Magnetic moments of FeSO3F (P21/c)

The starting structure is that of GaTeO3F (P21/c), with Ga replaced by Fe, and Te replaced by S.

VASP relaxed the atoms and the lattice in PBE+U, with PBE PAW potentials (O, F, S, Fe_pv), a 520 eV cutoff, Gaussian smearing of 0.05 eV, U = 5.3 eV on Fe d and 5×4×2 k-points along the computed cell's own vectors. r2SCAN was run once at that geometry, with no U, from the same starting spins. The spins are collinear and spin–orbit coupling is left out, so no moment has an orbital part. An atom's moment is the part within a sphere round it, so the atoms' moments needn't add up to the cell's. In a test, such moments on V to Ni lay typically 0.2 to 0.4 μB from measured ordered moments. In a test, a search of spin orders like the one below ended with antiparallel spins for three in four known antiferromagnets, and with parallel ones for seven in eight ferromagnets.

Computing times, on virtual CPUs of a shared Intel Xeon server
Method | k-points | Work | Runs | Total CPU time
PBE+U (VASP) | 5×4×2 | 1 cell of 24 atoms, relaxed | 6 | 3.7 h
r2SCAN (VASP) | 5×4×2 | 1 cell of 24 atoms, fixed geometry | 1 | 77 min
A total includes any relaxation, mostly from another method's geometry, and further runs for band edges, spin states, other properties or references, whose cells and meshes can differ.

The PBE+U formation energy is against the pure elements, each relaxed by the same method but with no U on Fe. It includes the fitted corrections of Wang et al. (2021) that the Materials Project uses: −0.687 eV for each O, −0.462 eV for each F and −2.256 eV for each Fe. In a test on known compounds, such values lay typically 0.05 eV per atom from measured enthalpies, and over 0.18 in one case of ten. It doesn't show whether the crystal is stable against other compounds.

Property | Method and value
Net spin moment of the 24-atom cell | PBE+U gives 0.00 μB, r2SCAN gives 0.00 μB
Formation energy | PBE+U gives −1.847 eV/atom
Volume | PBE+U gives 12.89 Å³ per atom

In PBE+U the state given has antiparallel spins that cancel, and a gap at the computed k-points. Its spins started with sizes of 5 μB on Fe. The crystal was first relaxed from a start with parallel spins, and two other patterns of signs were then tried at that geometry. The lower lay 32 meV per atom of Fe below the first state, so it was relaxed in its turn and is the one given. The first had parallel spins, with a net moment of 20.00 μB for this cell. An order that wasn't tried may lie lower. The relaxation kept the symmetry of the atoms and their starting spins. Any distortions of under 0.02 Å were then averaged out.

The crystal is monoclinic (P21/c). Its 24-atom cell in POSCAR format:
FeSO3F
1.0
4.9936 0 0.0254
0 5.334 0
-3.2437 0 11.6004
O F S Fe
12 4 4 4
Direct
0.8899 0.0529 0.0811
0.4994 0.125 0.8539
0.1174 0.9225 0.7179
0.4994 0.375 0.3539
0.5006 0.875 0.1461
0.5006 0.625 0.6461
0.8826 0.4225 0.7821
0.1101 0.9471 0.9189
0.8899 0.4471 0.5811
0.8826 0.0775 0.2821
0.1174 0.5775 0.2179
0.1101 0.5529 0.4189
0.766 0.5653 0.9957
0.234 0.0653 0.5043
0.766 0.9347 0.4957
0.234 0.4347 0.0043
0.6846 0.1102 0.1615
0.3154 0.6102 0.3385
0.6846 0.3898 0.6615
0.3154 0.8898 0.8385
0.8738 0.2422 0.428
0.1262 0.7422 0.072
0.8738 0.2578 0.928
0.1262 0.7578 0.572

Spin moments in μB, in the same order of atoms:
PBE+U: −0.01 0.07 −0.08 0.07 −0.07 −0.07 0.08 0.01 −0.01 0.08 −0.08 0.01 0.02 −0.02 0.02 −0.02 −0.01 0.01 −0.01 0.01 4.34 −4.34 4.34 −4.34
r2SCAN: −0.01 0.10 −0.10 0.10 −0.10 −0.10 0.10 0.01 −0.01 0.10 −0.10 0.01 0.02 −0.02 0.02 −0.02 −0.01 0.01 −0.01 0.01 4.17 −4.17 4.17 −4.17